Computed properties of Ni3CuAl4 (P2/m)

This crystal was derived from Co3CuAl4 (P2/m; itself made from Al by substitution) by replacing Co by Ni.

How was it computed?
VASP relaxed the cell in r2SCAN, with PBE PAW potentials (Al, Ni, Cu), a 500 eV cutoff, Gaussian smearing of 0.1 eV. A copy was also relaxed with the machine-learned potential MACE-MPA-0.

Computing times, on virtual CPUs of a shared Intel Xeon server
Method | k-points | One run
r2SCAN (VASP) | 10×14×5 | 3.2 min on 8 CPUs
MACE-MPA-0 | n/a | under 1 s on 1 CPU
One run is the wall time to compute the 8-atom cell from scratch, at fixed geometry with those k-points, plus any analysis of its bands, orbitals and charges, which differs between methods.

The properties listed below are for a state with no moment on Ni. The density of states is a broadened average over interpolated bands, and can be 20% or more from the value at the Fermi level itself.

Where are the atoms?
The crystal is monoclinic, P2/m (No. 10), with a = 4.112 Å, b = 2.835 Å, c = 8.472 Å, β = 99.6°. Its sites are Al 2m (0.075, 0, 0.735), 1b (0, 1/2, 0), 1g (1/2, 0, 1/2); Ni 1f (0, 1/2, 1/2), 2n (0.422, 1/2, 0.252); Cu 1d (1/2, 0, 0).

What is known of its stability?
At 0 K, MACE-MPA-0 finds no imaginary vibration in a supercell of 64 atoms.

What does the calculation predict?
Method | Formation energy (eV/atom) | Volume per atom (Å³) | Bulk modulus (GPa) | Density of states at E_F (states/eV per atom)
r2SCAN | −0.509 | 12.17 | n/a | 0.31
MACE-MPA-0 | −0.481 | 12.46 | 147 | n/a

It has no band gap in r2SCAN, and the states at the Fermi level are mainly Ni d. The force field EAM has no result, as it relaxes the crystal to another structure.